Relaxed structures: AlB3N4

Hydrostatic pressure was applied to AlB3N4. The atoms and the lattice relaxed at each pressure.

AlB3N4 (Imm2), at 4 GPa, relaxed in PBE+D3(BJ) (VASP):
{"group": "Imm2", "cell": {"a": 2.625, "b": 12.159, "c": 4.69}, "sites": [["Al", "2a", 0, 0, 0.0284], ["B", "2b", 0, 0.5, 0.0229], ["B", "4d", 0, 0.2507, 0.9783], ["N", "2a", 0, 0, 0.3885], ["N", "2b", 0, 0.5, 0.313], ["N", "4d", 0, 0.2516, 0.6453]]}
